Relaxed structures: Sn2GeSi

Biaxial strain was applied to Sn2GeSi in the (0001) plane. Positive strain is tensile. Indices refer to the conventional cell of the ordered crystal (R3m). On the cubic axes of the simpler crystal in which Si and Ge aren't told apart, (0001) is of the type {111}. The atoms and the rest of the lattice relaxed, so that the only stress is the imposed one.

Sn2GeSi (R3m), +1.2% biaxial strain in the (0001) plane, relaxed in PBE (Quantum ESPRESSO):
{"group": "R3m", "cell": {"a": 4.397, "c": 21.146}, "sites": [["Ge", "3a", 0, 0, 0.7496], ["Si", "3a", 0, 0, 0.2495], ["Sn", "3a", 0, 0, 0.3741], ["Sn", "3a", 0, 0, 0.8769]]}

Sn2GeSi (R3m), +2.4% biaxial strain in the (0001) plane, relaxed in PBE (Quantum ESPRESSO):
{"group": "R3m", "cell": {"a": 4.449, "c": 21.042}, "sites": [["Ge", "3a", 0, 0, 0.7492], ["Si", "3a", 0, 0, 0.2491], ["Sn", "3a", 0, 0, 0.3745], ["Sn", "3a", 0, 0, 0.8773]]}

Sn2GeSi (R3m), +3.6% biaxial strain in the (0001) plane, relaxed in PBE (Quantum ESPRESSO):
{"group": "R3m", "cell": {"a": 4.502, "c": 20.909}, "sites": [["Ge", "3a", 0, 0, 0.7486], ["Si", "3a", 0, 0, 0.2486], ["Sn", "3a", 0, 0, 0.375], ["Sn", "3a", 0, 0, 0.8778]]}

Sn2GeSi (R3m), +3.6% biaxial strain in the (0001) plane, other dimensions held, relaxed in PBE (Quantum ESPRESSO):
{"group": "R3m", "cell": {"a": 4.502, "c": 21.27}, "sites": [["Ge", "3a", 0, 0, 0.7492], ["Si", "3a", 0, 0, 0.2492], ["Sn", "3a", 0, 0, 0.3744], ["Sn", "3a", 0, 0, 0.8773]]}
